Computed properties of TaMoZnPt (Pmmm)

This crystal was built from TaMoIrPt (Pmmm) by replacing Ir by Zn.

We optimised the atoms and lattice with plane-wave r2SCAN in our DFT code, keeping the symmetry. For comparison we relaxed it with PBEsol (our DFT code).

Computing times, on virtual CPUs of a shared AMD EPYC server
Method | k-points | One run
r2SCAN (our DFT code) | 10×10×10 | 61 s on 1 CPU
PBEsol (our DFT code) | 10×10×10 | 45 s on 1 CPU
r2SCAN+SOC (our DFT code) | 10×10×10 | 2.2 min on 1 CPU
MS-PBEl (VASP) | 10×10×10 | not given
HSE06 (our DFT code) | 8×8×8 | 46 s on 4 CPUs
PBEsol+DMFT (w2dynamics) | 12×10×10 | not given
One run is the wall time to compute the 4-atom cell from scratch, at fixed geometry with those k-points, plus any analysis of its bands, orbitals and charges, which differs between methods. DMFT's k-points and times are for primitive cells, which can have fewer atoms, and one run covers its bands and all the iterations of its loop.

The cell's proportions changed by 24% as it relaxed. The plasma energy is the unscreened one, from the bands' slopes on the Fermi surface, which was sampled on a fine grid of its own, and not on the k-mesh. It is not the plasmon's energy, which is shifted by transitions between bands. Among metals that have been measured, Drude fits to optical data mostly come within 10% of such values for simple and noble metals. They are up to about 40% lower for transition metals and their compounds, and lower still for strongly correlated ones. The mean over directions is a root mean square. Spin-orbit coupling can matter with Pt and Ta: in tests on metals with 5d elements, it lowered the plasma energy by 5% typically and 17% at most. The resistivity is only the part that phonons cause in a perfect, ordered crystal, by the Boltzmann equation with harmonic phonons and no thermal expansion. In tests, half of 74 compounds measured 1.1 to 2 times r2SCAN's value, or 1.2 to 2.1 times PBEsol's, in part from their defects. A quarter measured more, carbides often several times as much, and a few about a third less than was computed. Spin-orbit coupling is left out, and can matter with Pt or Ta: in tests with Ta, W, Re, Ir and Pt, leaving it out put the resistivity 4 to 36% low. The mean over directions is the inverse of the mean conductivity, and is near a polycrystal's value.

Method | Formation energy (eV/atom) | Volume per atom (Å³) | Resistivity from phonons at 300 K (mean over directions), in μΩ cm | Drude plasma energy (mean over directions), in eV
r2SCAN | −0.294 | 15.42 | 23.1 | 5.23
PBEsol | −0.268 | 15.17 | 23.1 | 5.26

It has no band gap in r2SCAN. It has none in HSE06 either. Dynamical mean-field theory (PBEsol+DMFT in w2dynamics; U = 3.2 eV and J = 0.53 eV on Mo d) describes the paramagnet at 600 K. Such results depend on U and J. The paramagnet is a Fermi liquid. It has a mass enhancement of 1.1 and no large unscreened d moment.

At 0 K, r2SCAN finds no imaginary vibration in a supercell of 144 atoms.

The crystal is orthorhombic (Pmmm). Its primitive cell in POSCAR format:
TaMoZnPt
1.0
4.1541 0 0
0 3.4077 0
0 0 4.3582
Mo Ta Zn Pt
1 1 1 1
Direct
0.5 0.5 0
0 0 0
0.5 0 0.5
0 0.5 0.5